Cubic LiPtSn from first principles

LiPtSn was derived from MgPtSn (F-43m) by replacing Mg by Li.

The geometry is from r2SCAN (our DFT code, 500 eV cutoff) under symmetry constraints. Single-point runs followed with RPA@r2SCAN (VASP). Values from the hybrid HSE06 (our DFT code) and PBEsol (our DFT code) follow a separate relaxation.

Computing times, on virtual CPUs of a shared AMD EPYC server
Method | k-points | One run
r2SCAN (our DFT code) | 11×11×11 | 29 s on 1 CPU
r2SCAN (VASP) | 11×11×11 | not given
PBEsol (our DFT code) | 11×11×11 | 16 s on 1 CPU
r2SCAN+rVV10 (VASP) | 11×11×11 | not given
SCAN+rVV10 (VASP) | 11×11×11 | not given
HSE06 (our DFT code) | 9×9×9 | 50 s on 4 CPUs
RPA@r2SCAN (VASP) | n/a | not given
One run is the wall time to compute the 3-atom cell from scratch, at fixed geometry with those k-points, plus any analysis of its bands, orbitals and charges, which differs between methods. The RPA's time for a cell covers about twenty starts of its program, on the primitive cell and several k-meshes, which count as one run.

The RPA's numerical error is about 5 meV per atom in a crystal with a clear gap and 15 in one without, or at times three times that, so it doesn't resolve smaller differences. The Fermi velocity is from interpolated bands, which at times puts it 10 to 20% too low. HSE06 tends to make a metal's bands too wide and its moments too large, so a GGA is often nearer to measurement. The density of states is a broadened average over interpolated bands, and can be 20% or more from the value at the Fermi level itself.

The crystal is cubic, F-43m (No. 216), with a = 6.159 Å. Its sites are Li 4a (0, 0, 0); Sn 4b (0, 0, 1/2); Pt 4c (1/4, 1/4, 1/4).

Property | r2SCAN | HSE06 | PBEsol | RPA@r2SCAN
Formation energy (eV/atom) | −0.590 | −0.606 | −0.535 | −0.535
Volume per atom (Å³) | 19.47 | 19.44 | 19.23 | n/a
Bulk modulus (GPa) | 89 | 87 | 89 | n/a
Density of states at E_F (states/eV per atom) | 0.44 | 0.39 | 0.46 | n/a
Shear modulus (GPa) | 16 | 13 | 15 | n/a
Debye temperature from elasticity (K) | 169 | 151 | 163 | n/a
Highest phonon at Γ (cm⁻¹) | n/a | 329 | 329 | n/a
Mean Fermi velocity (10⁵ m/s) | 8.9 | 10.3 | 8.5 | n/a

It has no band gap in r2SCAN, and the states at the Fermi level are mainly Sn p and Pt d. It has none in HSE06 either.

At 0 K, PBEsol finds no imaginary vibration at the zone centre.